Relaxed structures: LiInSe2

In LiInSe2, every Li atom was replaced by Ag or Au. Each began in the structure of LiInSe2, and the atoms and the lattice relaxed within its symmetry.

LiInSe2 (I4/mcm), unstable to distortion according to a learned potential, relaxed in LDA (GPAW):
{"group": "I4/mcm", "cell": {"a": 7.296, "c": 6.589}, "sites": [["In", "4b", 0, 0.5, 0.25], ["Li", "4a", 0, 0, 0.25], ["Se", "8h", 0.1931, 0.3069, 0.5]]}

LiInSe2 (I4/mcm), unstable to distortion according to a learned potential, relaxed in RPBE (VASP):
{"group": "I4/mcm", "cell": {"a": 7.703, "c": 6.878}, "sites": [["In", "4b", 0, 0.5, 0.25], ["Li", "4a", 0, 0, 0.25], ["Se", "8h", 0.1859, 0.3141, 0.5]]}

LiInSe2 (I4/mcm), unstable to distortion according to a learned potential, relaxed in PW91 (SIESTA):
{"group": "I4/mcm", "cell": {"a": 7.581, "c": 6.837}, "sites": [["In", "4b", 0, 0.5, 0.25], ["Li", "4a", 0, 0, 0.25], ["Se", "8h", 0.19, 0.31, 0.5]]}

AgInSe2 (I4/mcm), unstable to distortion according to a learned potential, relaxed in LDA (GPAW):
{"group": "I4/mcm", "cell": {"a": 7.257, "c": 6.531}, "sites": [["Ag", "4a", 0, 0, 0.25], ["In", "4b", 0, 0.5, 0.25], ["Se", "8h", 0.1956, 0.3044, 0.5]]}

AgInSe2 (I4/mcm), unstable to distortion according to a learned potential, relaxed in RPBE (VASP):
{"group": "I4/mcm", "cell": {"a": 7.795, "c": 6.837}, "sites": [["Ag", "4a", 0, 0, 0.25], ["In", "4b", 0, 0.5, 0.25], ["Se", "8h", 0.1848, 0.3152, 0.5]]}

AgInSe2 (I4/mcm), unstable to distortion according to a learned potential, relaxed in PW91 (SIESTA):
{"group": "I4/mcm", "cell": {"a": 7.587, "c": 6.782}, "sites": [["Ag", "4a", 0, 0, 0.25], ["In", "4b", 0, 0.5, 0.25], ["Se", "8h", 0.191, 0.309, 0.5]]}

AuInSe2 (I4/mcm), unstable to distortion according to a learned potential, relaxed in LDA (GPAW):
{"group": "I4/mcm", "cell": {"a": 7.17, "c": 6.588}, "sites": [["Au", "4a", 0, 0, 0.25], ["In", "4b", 0, 0.5, 0.25], ["Se", "8h", 0.1985, 0.3015, 0.5]]}

AuInSe2 (I4/mcm), unstable to distortion according to a learned potential, relaxed in RPBE (VASP):
{"group": "I4/mcm", "cell": {"a": 7.745, "c": 6.734}, "sites": [["Au", "4a", 0, 0, 0.25], ["In", "4b", 0, 0.5, 0.25], ["Se", "8h", 0.1879, 0.3121, 0.5]]}

AuInSe2 (I4/mcm), unstable to distortion according to a learned potential, relaxed in PW91 (SIESTA):
{"group": "I4/mcm", "cell": {"a": 7.563, "c": 6.717}, "sites": [["Au", "4a", 0, 0, 0.25], ["In", "4b", 0, 0.5, 0.25], ["Se", "8h", 0.1932, 0.3068, 0.5]]}
